Relaxed structures: InPS2Se2

In InPS2Se2, a fraction x of the P atoms was replaced by As. Every composition used one cell of 24 atoms with 4 of these sites, and the atoms and the lattice relaxed.

InPS2Se2 (C2), relaxed in r2SCAN (VASP):
{"group": "C2", "cell": {"a": 8.308, "b": 9.282, "c": 5.811, "beta": 133.86}, "sites": [["In", "2a", 0, 0.9977, 0], ["P", "2b", 0, 0.2433, 0.5], ["S", "4c", 0.2215, 0.1292, 0.9149], ["Se", "4c", 0.1992, 0.371, 0.45]]}

In4AsP3S8Se8 (C2), relaxed in PBEsol (VASP):
{"group": "C2", "cell": {"a": 18.02, "b": 9.253, "c": 8.231, "beta": 115.27}, "sites": [["As", "2a", 0, 0.8711, 0], ["In", "4c", 0.1244, 0.6181, 0.8721], ["In", "4c", 0.1273, 0.1265, 0.3781], ["P", "2b", 0, 0.3655, 0.5], ["P", "4c", 0.2488, 0.8696, 0.7473], ["S", "4c", 0.01, 0.2502, 0.7211], ["S", "4c", 0.0111, 0.7429, 0.2335], ["S", "4c", 0.2377, 0.7567, 0.5237], ["S", "4c", 0.2409, 0.2499, 0.0337], ["Se", "4c", 0.1147, 0.4929, 0.5811], ["Se", "4c", 0.1197, 0.0098, 0.0841], ["Se", "4c", 0.1354, 0.0005, 0.6681], ["Se", "4c", 0.1364, 0.4976, 0.1681]]}

In2AsPS4Se4 (C2), relaxed in r2SCAN (VASP):
{"group": "C2", "cell": {"a": 8.425, "b": 9.402, "c": 8.364, "beta": 91.78}, "sites": [["As", "2a", 0, 0.4925, 0], ["In", "4c", 0.2486, 0.7481, 0.7455], ["P", "2b", 0, 0.996, 0.5], ["S", "4c", 0.2063, 0.8827, 0.4859], ["S", "4c", 0.2189, 0.3701, 0.9887], ["Se", "4c", 0.0231, 0.1227, 0.7226], ["Se", "4c", 0.0257, 0.6237, 0.2354]]}

In2AsPS4Se4 (C2), relaxed in PBEsol (VASP):
{"group": "C2", "cell": {"a": 8.243, "b": 9.323, "c": 8.162, "beta": 91.9}, "sites": [["As", "2a", 0, 0.4932, 0], ["In", "4c", 0.2482, 0.7473, 0.7467], ["P", "2b", 0, 0.9956, 0.5], ["S", "4c", 0.2101, 0.8796, 0.4786], ["S", "4c", 0.2225, 0.3666, 0.9792], ["Se", "4c", 0.0312, 0.1244, 0.7279], ["Se", "4c", 0.0362, 0.6292, 0.2399]]}

In4As3PS8Se8 (C2), relaxed in PBEsol (VASP):
{"group": "C2", "cell": {"a": 17.99, "b": 9.428, "c": 8.234, "beta": 115.19}, "sites": [["As", "2b", 0, 0.3732, 0.5], ["As", "4c", 0.2486, 0.3694, 0.2471], ["In", "4c", 0.1226, 0.1176, 0.3722], ["In", "4c", 0.1258, 0.6263, 0.878], ["P", "2a", 0, 0.8676, 0], ["S", "4c", 0.0102, 0.753, 0.2207], ["S", "4c", 0.0117, 0.2452, 0.7329], ["S", "4c", 0.2375, 0.2466, 0.0118], ["S", "4c", 0.2408, 0.7392, 0.5227], ["Se", "4c", 0.1145, 0.994, 0.0823], ["Se", "4c", 0.1195, 0.5109, 0.5848], ["Se", "4c", 0.1295, 0.5065, 0.1657], ["Se", "4c", 0.1307, 0.0038, 0.6667]]}

InAsS2Se2 (C2), relaxed in r2SCAN (VASP):
{"group": "C2", "cell": {"a": 8.392, "b": 9.552, "c": 5.861, "beta": 133.85}, "sites": [["As", "2b", 0, 0.2451, 0.5], ["In", "2a", 0, 0.9983, 0], ["S", "4c", 0.2296, 0.1236, 0.9351], ["Se", "4c", 0.2103, 0.3754, 0.4525]]}

InAsS2Se2 (C2), relaxed in PBEsol (VASP):
{"group": "C2", "cell": {"a": 8.137, "b": 9.515, "c": 5.681, "beta": 133.6}, "sites": [["As", "2b", 0, 0.2453, 0.5], ["In", "2a", 0, 0.9969, 0], ["S", "4c", 0.2438, 0.119, 0.9429], ["Se", "4c", 0.2041, 0.3807, 0.4288]]}
